Relaxed structures: Ba8NBi4F

A uniaxial stress strained Ba8NBi4F along [001]. Positive strain is tensile. Indices refer to the conventional cell of the ordered crystal (C2/m). On the tetragonal axes of the simpler crystal in which N and F aren't told apart, [001] is of the type <100>. The atoms and the rest of the lattice relaxed, so that the only stress is the imposed one.

Ba8NBi4F (C2/m), -0.5% uniaxial strain along [001], relaxed in LDA (Quantum ESPRESSO):
{"group": "C2/m", "cell": {"a": 18.937, "b": 5.285, "c": 10.46, "beta": 106.0}, "sites": [["Ba", "2a", 0, 0, 0], ["Ba", "2c", 0, 0, 0.5], ["Ba", "4i", 0.0003, 0.5, 0.2395], ["Ba", "4i", 0.163, 0.5, 0.0771], ["Ba", "4i", 0.1785, 0.5, 0.5939], ["Bi", "4i", 0.1354, 0, 0.3249], ["Bi", "4i", 0.1389, 0, 0.8124], ["F", "2d", 0, 0.5, 0.5], ["N", "2b", 0, 0.5, 0]]}

Ba8NBi4F (C2/m), +0.5% uniaxial strain along [001], relaxed in LDA (Quantum ESPRESSO):
{"group": "C2/m", "cell": {"a": 18.905, "b": 5.277, "c": 10.566, "beta": 106.18}, "sites": [["Ba", "2a", 0, 0, 0], ["Ba", "2c", 0, 0, 0.5], ["Ba", "4i", 0.0003, 0.5, 0.2387], ["Ba", "4i", 0.1628, 0.5, 0.0769], ["Ba", "4i", 0.1783, 0.5, 0.5939], ["Bi", "4i", 0.1353, 0, 0.325], ["Bi", "4i", 0.1388, 0, 0.8121], ["F", "2d", 0, 0.5, 0.5], ["N", "2b", 0, 0.5, 0]]}

Ba8NBi4F (C2/m), +1% uniaxial strain along [001], relaxed in LDA (Quantum ESPRESSO):
{"group": "C2/m", "cell": {"a": 18.889, "b": 5.273, "c": 10.618, "beta": 106.28}, "sites": [["Ba", "2a", 0, 0, 0], ["Ba", "2c", 0, 0, 0.5], ["Ba", "4i", 0.0003, 0.5, 0.2383], ["Ba", "4i", 0.1628, 0.5, 0.0767], ["Ba", "4i", 0.1782, 0.5, 0.5939], ["Bi", "4i", 0.1352, 0, 0.3252], ["Bi", "4i", 0.1387, 0, 0.8119], ["F", "2d", 0, 0.5, 0.5], ["N", "2b", 0, 0.5, 0]]}

Ba8NBi4F (C2/m), +1% uniaxial strain along [001], other dimensions held, relaxed in LDA (Quantum ESPRESSO):
{"group": "C2/m", "cell": {"a": 18.936, "b": 5.281, "c": 10.618, "beta": 106.25}, "sites": [["Ba", "2a", 0, 0, 0], ["Ba", "2c", 0, 0, 0.5], ["Ba", "4i", 0.0003, 0.5, 0.2384], ["Ba", "4i", 0.1627, 0.5, 0.0766], ["Ba", "4i", 0.1783, 0.5, 0.5941], ["Bi", "4i", 0.1351, 0, 0.3252], ["Bi", "4i", 0.1387, 0, 0.8119], ["F", "2d", 0, 0.5, 0.5], ["N", "2b", 0, 0.5, 0]]}
